Relaxed structures: Si6C5Ge

The amount of B in Si6C5Ge was varied, by putting it in place of one C atom (site 3 of 3) in cells of 24 and 12 atoms. In each cell the atoms and the lattice relaxed.

Si6C5Ge (Pmm2), relaxed in r2SCAN (VASP):
{"group": "Pmm2", "cell": {"a": 3.137, "b": 9.814, "c": 4.536}, "sites": [["C", "1c", 0.5, 0, 0.507], ["C", "2g", 0, 0.1531, 0.0047], ["C", "2h", 0.5, 0.3112, 0.5012], ["Ge", "1b", 0, 0.5, 0.0112], ["Si", "1a", 0, 0, 0.2596], ["Si", "1d", 0.5, 0.5, 0.6484], ["Si", "2g", 0, 0.2999, 0.2689], ["Si", "2h", 0.5, 0.1575, 0.7622]]}

Si6C5Ge (Pmm2), relaxed in PBE+D3(BJ) (GPAW):
{"group": "Pmm2", "cell": {"a": 3.082, "b": 9.944, "c": 4.526}, "sites": [["C", "1c", 0.5, 0, 0.5097], ["C", "2g", 0, 0.1511, 0.0065], ["C", "2h", 0.5, 0.3075, 0.5059], ["Ge", "1b", 0, 0.5, 0.0188], ["Si", "1a", 0, 0, 0.2615], ["Si", "1d", 0.5, 0.5, 0.6212], ["Si", "2g", 0, 0.2962, 0.269], ["Si", "2h", 0.5, 0.1555, 0.7629]]}

Si6C5Ge (Pmm2), relaxed in TPSS (VASP):
{"group": "Pmm2", "cell": {"a": 3.088, "b": 9.947, "c": 4.536}, "sites": [["C", "1c", 0.5, 0, 0.5094], ["C", "2g", 0, 0.1513, 0.0066], ["C", "2h", 0.5, 0.3075, 0.5051], ["Ge", "1b", 0, 0.5, 0.0186], ["Si", "1a", 0, 0, 0.2614], ["Si", "1d", 0.5, 0.5, 0.6231], ["Si", "2g", 0, 0.2966, 0.2687], ["Si", "2h", 0.5, 0.1555, 0.7632]]}

B substituting for C (site 3 of 3) in Si6C5Ge (Pmm2), 10% B, relaxed in r2SCAN (VASP):
{"group": "Amm2", "cell": {"a": 9.782, "b": 6.275, "c": 9.265}, "sites": [["B", "2a", 0, 0, 0.9977], ["C", "2a", 0, 0, 0.4982], ["C", "4c", 0.3135, 0, 0.5], ["C", "4c", 0.3176, 0, 0.9997], ["C", "8f", 0.1566, 0.2493, 0.7482], ["Ge", "4e", 0.5, 0.2484, 0.7424], ["Si", "2b", 0.5, 0, 0.4243], ["Si", "2b", 0.5, 0, 0.926], ["Si", "4c", 0.1566, 0, 0.3681], ["Si", "4c", 0.1604, 0, 0.8679], ["Si", "4d", 0, 0.2485, 0.6224], ["Si", "8f", 0.2984, 0.2483, 0.115]]}

B substituting for C (site 3 of 3) in Si6C5Ge (Pmm2), 10% B, relaxed in PBEsol (VASP):
{"group": "Amm2", "cell": {"a": 9.791, "b": 6.259, "c": 9.262}, "sites": [["B", "2a", 0, 0, 0.9975], ["C", "2a", 0, 0, 0.4983], ["C", "4c", 0.3128, 0, 0.4995], ["C", "4c", 0.3169, 0, 0.9989], ["C", "8f", 0.1562, 0.2494, 0.7485], ["Ge", "4e", 0.5, 0.2485, 0.7414], ["Si", "2b", 0.5, 0, 0.4263], ["Si", "2b", 0.5, 0, 0.9277], ["Si", "4c", 0.1564, 0, 0.3684], ["Si", "4c", 0.1606, 0, 0.868], ["Si", "4d", 0, 0.2482, 0.6231], ["Si", "8f", 0.2975, 0.2482, 0.1145]]}

B substituting for C (site 3 of 3) in Si6C5Ge (Pmm2), 10% B, relaxed in PBE+D3(BJ) (GPAW):
{"group": "Amm2", "cell": {"a": 9.794, "b": 6.255, "c": 9.258}, "sites": [["B", "2a", 0, 0, 0.9974], ["C", "2a", 0, 0, 0.4982], ["C", "4c", 0.3124, 0, 0.4993], ["C", "4c", 0.3165, 0, 0.9988], ["C", "8f", 0.1559, 0.2494, 0.7485], ["Ge", "4e", 0.5, 0.2485, 0.7414], ["Si", "2b", 0.5, 0, 0.4271], ["Si", "2b", 0.5, 0, 0.9284], ["Si", "4c", 0.1562, 0, 0.3682], ["Si", "4c", 0.1601, 0, 0.868], ["Si", "4d", 0, 0.2485, 0.6228], ["Si", "8f", 0.2971, 0.2482, 0.1144]]}

B substituting for C (site 3 of 3) in Si6C5Ge (Pmm2), 20% B, relaxed in r2SCAN (VASP):
12
Lattice="-3.1034 0 0 0 0 -4.7314 0 -9.8384 0" pbc="T T T"
C 0 -8.254 -4.712
C 0 -1.584 -4.712
Ge 0 -4.919 -4.646
Si 0 0 -3.641
Si 0 -6.892 -3.439
Si 0 -2.946 -3.439
C -1.552 -6.705 -2.356
C -1.552 -3.133 -2.356
B -1.552 0 -2.31
Si -1.552 -4.919 -1.656
Si -1.552 -8.227 -1.11
Si -1.552 -1.611 -1.11

B substituting for C (site 3 of 3) in Si6C5Ge (Pmm2), 20% B, relaxed in PBEsol (VASP):
12
Lattice="-3.0877 0 0 0 0 -4.7324 0 -9.8553 0" pbc="T T T"
C 0 -8.271 -4.715
C 0 -1.584 -4.715
Ge 0 -4.928 -4.635
Si 0 0 -3.655
Si 0 -6.914 -3.434
Si 0 -2.941 -3.434
C -1.544 -6.726 -2.348
C -1.544 -3.129 -2.348
B -1.544 0 -2.31
Si -1.544 -4.928 -1.676
Si -1.544 -8.239 -1.112
Si -1.544 -1.616 -1.112

B substituting for C (site 3 of 3) in Si6C5Ge (Pmm2), 20% B, relaxed in PBE+D3(BJ) (GPAW):
12
Lattice="-3.0878 0 0 0 0 -4.7295 0 -9.852 0" pbc="T T T"
C 0 -8.272 -4.713
C 0 -1.58 -4.713
Ge 0 -4.926 -4.633
Si 0 0 -3.644
Si 0 -6.916 -3.432
Si 0 -2.936 -3.432
C -1.544 -6.727 -2.346
C -1.544 -3.125 -2.346
B -1.544 0 -2.309
Si -1.544 -4.926 -1.68
Si -1.544 -8.242 -1.112
Si -1.544 -1.61 -1.112

B substituting for C (site 3 of 3) in Si6C5Ge (Pmm2), 20% B, relaxed in TPSS (VASP):
12
Lattice="-3.0928 0 0 0 0 -4.7371 0 -9.8735 0" pbc="T T T"
C 0 -8.287 -4.719
C 0 -1.586 -4.719
Ge 0 -4.937 -4.64
Si 0 0 -3.656
Si 0 -6.927 -3.439
Si 0 -2.947 -3.439
C -1.546 -6.741 -2.352
C -1.546 -3.132 -2.352
B -1.546 0 -2.309
Si -1.546 -4.937 -1.68
Si -1.546 -8.256 -1.112
Si -1.546 -1.618 -1.112
